ScBSb2 (Cm)

This crystal was built from AlBN2 (Cm; itself made from BN by substitution) by replacing Al by Sc, then replacing N by Sb.

The DFT code relaxed the cell in PBE, with the DFT code's soft PAW datasets, plane waves to 420 eV, Gaussian smearing of 0.1 eV. A copy was also relaxed with the machine-learned potential MACE-MPA-0.

Computing times, on virtual CPUs of a shared Intel Xeon (Granite Rapids) server
Method | k-points | One run
PBE | 10×10×5 | 3.6 min on 4 CPUs
MACE-MPA-0 | n/a | under 1 s on 1 CPU
One run is the wall time to compute the 12-atom cell from scratch, at fixed geometry with those k-points, plus any analysis of its bands, orbitals and charges, which differs between methods.

An atom moved by 1.5 Å as the cell relaxed, so its bonds may not be those that it was built with. The density of states is a broadened average over interpolated bands, and can be 20% or more from the value at the Fermi level itself.

The crystal is monoclinic (Cm). Its primitive cell in extended XYZ format, in Å:
12
Lattice="0 -3.7161 0 -8.8729 1.858 -3.9021 -1.5217 0 -8.3958" pbc="T T T"
B -6.089 -1.858 -8.672
B -1.472 -1.858 -7.53
B -7.014 -1.858 -10.085
Sb -0.385 0 -0.607
Sb -2.27 0 -5.73
Sb -8.409 0 -10.269
Sb -6.27 0 -7.156
Sb -1.738 -1.858 -2.942
Sb -4.528 -1.858 -4.038
Sc -3.602 0 -1.657
Sc -3.88 -1.858 -7.457
Sc -8.597 -1.858 -7.939

At 0 K, MACE-MPA-0 finds no imaginary vibration in a supercell of 24 atoms.

Formation energy (eV/atom): PBE gives −0.169, MACE-MPA-0 gives −0.190
Volume per atom (Å³): PBE gives 21.23, MACE-MPA-0 gives 21.79
Bulk modulus (GPa): MACE-MPA-0 gives 42
Density of states within 0.4 eV of E_F (states/eV per atom): PBE gives 0.29

It has no band gap in PBE, and the states at the Fermi level are mainly Sb p and Sc d.